Relaxed structures from a DFT study of interstitial Pt in GaN (P63mc)

They can include metastable forms and reference structures, such as a clean host or a free molecule. Learned potentials proposed many of the starting structures, and made any amorphous part.

A periodic cell (Ga36N36Pt), relaxed in DD-RSH-CAM:
73
Lattice="9.5516 0 0 4.7758 8.2719 0 0 0 10.3689" pbc="T T T"
Ga 3.16 1.826 0.028
Ga 4.763 4.595 0.011
Ga 9.565 7.346 0.012
Ga 6.363 7.35 0.032
Pt 10.125 1.355 0.897
N 6.422 1.809 1.947
N 3.278 1.798 2.016
N 8.006 4.549 1.954
N 4.796 4.576 1.956
N 11.159 4.558 1.957
N 6.448 7.278 2.04
N 9.592 7.321 1.962
N 12.762 7.335 1.962
Ga 4.851 0.881 2.599
Ga 3.213 3.645 2.59
Ga 6.393 3.653 2.57
Ga 4.81 6.414 2.596
Ga 8.028 6.374 2.606
Ga 11.177 6.4 2.57
Ga 7.945 0.868 2.68
N 9.577 1.814 2.743
Ga 9.582 3.695 2.682
Ga 1.809 0.806 2.856
N 4.792 0.89 4.548
N 3.208 3.662 4.545
N 6.372 3.67 4.522
N 4.795 6.414 4.549
N 11.155 6.422 4.523
N 7.992 6.426 4.553
N 7.904 0.868 4.675
N 9.566 3.741 4.677
N 1.682 0.866 4.762
Ga 9.555 1.828 4.994
Ga 3.26 1.849 5.234
Ga 6.334 1.848 5.176
Ga 4.788 4.583 5.188
Ga 7.931 4.61 5.176
Ga 11.199 4.614 5.178
Ga 6.393 7.276 5.226
Ga 9.577 7.335 5.202
Ga 12.742 7.29 5.179
N 6.279 1.869 7.102
N 4.766 4.588 7.146
N 7.881 4.642 7.104
N 11.206 4.628 7.11
N 6.357 7.307 7.15
N 12.734 7.273 7.109
N 3.204 1.852 7.157
N 9.554 7.342 7.165
N 9.497 1.865 7.257
Ga 7.804 0.832 7.56
Ga 1.627 0.883 7.648
Ga 9.544 3.853 7.554
Ga 4.755 0.911 7.822
Ga 3.19 3.671 7.807
Ga 6.346 3.679 7.788
Ga 4.774 6.414 7.803
Ga 7.949 6.444 7.82
Ga 11.149 6.427 7.823
Ga 9.291 2.015 9.322
N 7.768 0.875 9.504
N 9.508 3.886 9.509
N 1.687 0.853 9.572
N 6.363 3.678 9.742
N 4.778 6.429 9.749
N 4.755 0.916 9.766
N 3.177 3.666 9.756
N 7.955 6.448 9.762
N 11.168 6.429 9.765
Ga 6.346 1.832 10.361
Ga 7.953 4.615 10.366
Ga 11.12 4.567 10.363
Ga 12.765 7.407 10.365

A periodic cell (Ga36N36Pt, charge +1, atomic moments summing to 0.8 μB), relaxed in r2SCAN:
73
Lattice="9.5516 0 0 4.7758 8.2719 0 0 0 10.3689" pbc="T T T"
Ga 6.364 1.853 0.01
Ga 7.972 4.601 0.006
Ga 11.138 4.606 0.004
N 6.472 6.713 1.623
Pt 5.288 8.191 1.788
N 3.269 1.935 1.948
N 9.458 1.913 1.919
N 4.77 4.562 1.948
N 12.585 7.34 1.945
N 9.482 7.365 1.95
N 6.33 1.848 1.959
N 8.006 4.514 1.956
N 11.137 4.595 1.967
Ga 4.777 0.92 2.611
Ga 3.198 3.733 2.607
Ga 6.38 3.678 2.592
Ga 9.559 3.693 2.632
Ga 8.003 6.327 2.624
Ga 11.038 6.424 2.607
Ga 7.851 0.949 2.659
Ga 4.539 6.23 2.766
Ga 1.795 1.376 2.91
N 6.361 3.689 4.543
N 7.943 6.45 4.549
N 11.116 6.444 4.547
N 4.773 0.942 4.556
N 7.948 0.941 4.579
N 3.183 3.701 4.559
N 9.555 3.695 4.57
N 4.737 6.423 4.636
N 1.625 1.011 4.727
Ga 6.357 1.863 5.218
Ga 4.783 4.575 5.243
Ga 7.946 4.602 5.191
Ga 11.143 4.616 5.215
Ga 6.355 7.373 5.174
Ga 9.539 7.379 5.192
Ga 12.686 7.377 5.214
Ga 3.258 1.9 5.298
Ga 9.512 1.881 5.252
N 7.949 4.584 7.12
N 6.358 7.357 7.122
N 9.553 7.378 7.122
N 12.701 7.37 7.14
N 3.207 1.867 7.201
N 6.355 1.853 7.158
N 9.528 1.853 7.173
N 4.771 4.581 7.162
N 11.143 4.605 7.151
Ga 1.593 0.938 7.736
Ga 4.741 6.434 7.72
Ga 7.978 6.425 7.703
Ga 4.782 0.923 7.814
Ga 7.937 0.927 7.788
Ga 3.175 3.7 7.826
Ga 6.367 3.684 7.806
Ga 9.545 3.699 7.779
Ga 11.121 6.441 7.782
N 4.731 6.423 9.649
N 8.033 6.396 9.625
N 1.614 0.929 9.671
N 7.941 0.93 9.731
N 9.56 3.694 9.717
N 11.128 6.436 9.727
N 4.776 0.927 9.758
N 3.181 3.691 9.763
N 6.371 3.692 9.753
Ga 6.413 7.275 10.1
Ga 9.548 1.86 10.295
Ga 12.71 7.354 10.332
Ga 3.175 1.845 10.357
Ga 4.78 4.622 10.359
Ga 9.542 7.356 10.357
